Relaxed structures: HfSi2

In HfSi2, one Si atom in 20 (next to 4 Hf and 4 Si) was replaced by As or Bi. All runs used one cell of 30 atoms, in which the atoms and the lattice relaxed.

As substituting for Si (next to 4 Hf and 4 Si) in HfSi2 (C2/c), 1 in 20, relaxed in PBEsol (VASP):
30
Lattice="-3.6644 0 -7.2824 7.3362 0 -3.645 1.8322 -7.1899 3.6412" pbc="T T T"
Hf 3.671 -1.501 -8.196
Hf 1.837 -5.672 -6.378
Hf 5.501 -5.685 -6.376
As 0.003 -3.598 -6.373
Si 3.656 -3.597 -6.361
Si -1.837 -0.782 -6.369
Si 1.842 -0.782 -6.378
Si 5.501 -0.796 -6.378
Si 0.004 -6.416 -4.552
Si 3.665 -6.394 -4.558
Si 5.503 -3.592 -4.555
Hf 0.001 -1.512 -4.555
Si -1.889 -3.594 -4.507
Si 1.885 -3.588 -4.498
Hf 3.671 -1.502 -4.55
Hf 1.835 -5.682 -2.732
Hf 5.505 -5.685 -2.734
Si -0.015 -3.598 -2.749
Si 3.684 -3.598 -2.716
Si 7.35 -3.597 -2.748
Si 1.835 -0.806 -2.732
Si 5.504 -0.796 -2.732
Si 1.784 -3.588 -0.966
Si 5.559 -3.594 -0.957
Si 0.005 -6.394 -0.906
Si 3.666 -6.416 -0.913
Si 7.335 -6.399 -0.914
Hf -0.002 -1.502 -0.915
Hf 3.668 -1.512 -0.91
Hf 1.833 -5.672 0.913

As substituting for Si (next to 4 Hf and 4 Si) in HfSi2 (C2/c), 1 in 20, relaxed in r2SCAN (VASP):
30
Lattice="-3.666 0 -7.2839 7.3409 0 -3.6465 1.833 -7.3131 3.6419" pbc="T T T"
Hf 3.674 -1.544 -8.198
Hf 1.841 -5.752 -6.38
Hf 5.504 -5.764 -6.379
As 0.003 -3.661 -6.375
Si 3.658 -3.661 -6.364
Si -1.836 -0.769 -6.371
Si 1.842 -0.769 -6.379
Si 5.505 -0.781 -6.38
Si 0.005 -6.554 -4.553
Si 3.667 -6.535 -4.559
Si 5.507 -3.651 -4.556
Hf 0.001 -1.555 -4.554
Hf 3.673 -1.546 -4.551
Si -1.893 -3.654 -4.506
Si 1.89 -3.647 -4.497
Hf 1.836 -5.761 -2.733
Hf 5.509 -5.764 -2.734
Si -0.014 -3.661 -2.75
Si 3.686 -3.661 -2.716
Si 7.355 -3.661 -2.749
Si 1.836 -0.788 -2.733
Si 5.508 -0.781 -2.733
Si 5.565 -3.654 -0.96
Si 1.782 -3.647 -0.969
Si 3.667 -6.554 -0.913
Si 0.005 -6.535 -0.907
Si 7.34 -6.54 -0.914
Hf 3.671 -1.555 -0.912
Hf -0.001 -1.546 -0.915
Hf 1.831 -5.752 0.914

Bi substituting for Si (next to 4 Hf and 4 Si) in HfSi2 (C2/c), 1 in 20, relaxed in PBEsol (VASP):
30
Lattice="-3.6947 0 -7.3336 7.3926 0 -3.6684 1.8473 -7.2412 3.6668" pbc="T T T"
Hf 3.697 -1.511 -8.252
Hf 1.916 -5.773 -6.412
Hf 5.537 -5.726 -6.42
Bi 0.001 -3.624 -6.417
Si 3.662 -3.625 -6.372
Si -1.846 -0.776 -6.424
Si 1.849 -0.776 -6.411
Si 5.521 -0.804 -6.413
Si -0.003 -6.453 -4.592
Si 3.715 -6.451 -4.576
Si 5.545 -3.618 -4.585
Hf 3.7 -1.516 -4.573
Si -1.988 -3.625 -4.479
Hf -0.008 -1.462 -4.524
Si 1.96 -3.61 -4.447
Hf 1.848 -5.727 -2.751
Si -0.047 -3.62 -2.787
Si 7.427 -3.625 -2.798
Si 1.848 -0.789 -2.751
Si 5.568 -0.804 -2.757
Hf 5.553 -5.726 -2.75
Si 3.744 -3.62 -2.714
Si 1.737 -3.61 -1.055
Si 5.685 -3.625 -1.022
Hf 3.705 -1.462 -0.978
Si -0.018 -6.451 -0.925
Si 3.7 -6.453 -0.909
Si 7.392 -6.468 -0.918
Hf -0.003 -1.516 -0.928
Hf 1.781 -5.773 0.91

Bi substituting for Si (next to 4 Hf and 4 Si) in HfSi2 (C2/c), 1 in 20, relaxed in r2SCAN (VASP):
30
Lattice="-3.6982 0 -7.3368 7.4006 0 -3.6706 1.8491 -7.3606 3.6684" pbc="T T T"
Hf 3.702 -1.554 -8.256
Hf 1.921 -5.855 -6.414
Hf 5.543 -5.802 -6.423
Bi 0.002 -3.686 -6.421
Si 3.669 -3.689 -6.378
Si -1.846 -0.762 -6.427
Si 1.849 -0.762 -6.414
Si 5.528 -0.789 -6.418
Si -0.002 -6.584 -4.593
Si 3.719 -6.588 -4.58
Si 5.551 -3.675 -4.587
Hf 3.704 -1.557 -4.578
Si -1.989 -3.683 -4.478
Si 1.967 -3.668 -4.45
Hf -0.007 -1.502 -4.523
Hf 1.851 -5.801 -2.752
Hf 5.559 -5.802 -2.752
Si -0.043 -3.679 -2.784
Si 7.433 -3.689 -2.797
Si 1.851 -0.77 -2.752
Si 5.574 -0.789 -2.757
Si 3.744 -3.679 -2.72
Si 1.735 -3.668 -1.054
Si 5.69 -3.683 -1.026
Hf 3.708 -1.502 -0.981
Si -0.018 -6.588 -0.924
Si 3.703 -6.584 -0.911
Si 7.4 -6.605 -0.919
Hf -0.003 -1.557 -0.927
Hf 1.78 -5.855 0.91
